Computed properties of Y2InAl2N5 (R3m)

This crystal was modelled from Sc2InAl2N5 (R3m; itself made from ScN by substitution) by replacing Sc by Y.

Method
The DFT code relaxed the cell in PBEsol, with the DFT code's soft PAW datasets, plane waves to 420 eV, Gaussian smearing of 0.02 eV. That geometry also served for the hybrid B3LYP. A copy was also relaxed with the machine-learned potential MACE-MPA-0+D3(BJ).

Computing times, on virtual CPUs of a shared Intel Xeon (Granite Rapids) server
Method | k-points | One run
PBEsol | 9×9×9 | 2.3 min on 1 CPU
r2SCAN | 9×9×9 | 86 s on 1 CPU
B3LYP | 5×5×5 | 5.4 min on 1 CPU
MACE-MPA-0+D3(BJ) | n/a | under 1 s on 1 CPU
One run is the wall time to compute the 10-atom cell from scratch, at fixed geometry with those k-points, plus any analysis of its bands, orbitals and charges, which differs between methods.

The B3LYP k-mesh misses a band edge, which was reached by a step of 0.36 eV along the PBEsol bands. In PBEsol, the valence edge lies off the points of symmetry and was only roughly located, which at times puts the hole mass 10% or more off.

Structure
The crystal is trigonal (R3m). Its primitive cell in extended XYZ format, in Å:
10
Lattice="1.6034 2.7772 0 1.6034 -2.7772 0 -1.6034 -0.9257 -13.0016" pbc="T T T"
N 1.603 -0.926 -1.127
N 0 0 -3.982
N 0 -1.851 -6.871
N 1.603 -0.926 -9.118
N 0 0 -11.355
Al 0 0 -7.99
Al 0 -1.851 -10.284
Y 1.603 0.926 -2.54
Y 1.603 -0.926 -5.454
In 1.603 -0.926 -12.788

Stability
At 0 K, MACE-MPA-0+D3(BJ) finds no imaginary vibration in a supercell of 40 atoms.

Properties
Band gap (eV): PBEsol gives 0.64, B3LYP gives 2.13
Formation energy (eV/atom): PBEsol gives −1.029, MACE-MPA-0+D3(BJ) gives −1.065
Volume per atom (Å³): PBEsol gives 11.58, MACE-MPA-0+D3(BJ) gives 11.61
Bulk modulus (GPa): MACE-MPA-0+D3(BJ) gives 191
Harmonic-mean electron mass (m_e): PBEsol gives 0.369
Harmonic-mean hole mass (m_e): PBEsol gives 0.63

In PBEsol the gap is indirect; the valence edge is mainly N p; the conduction edge is mainly Y d.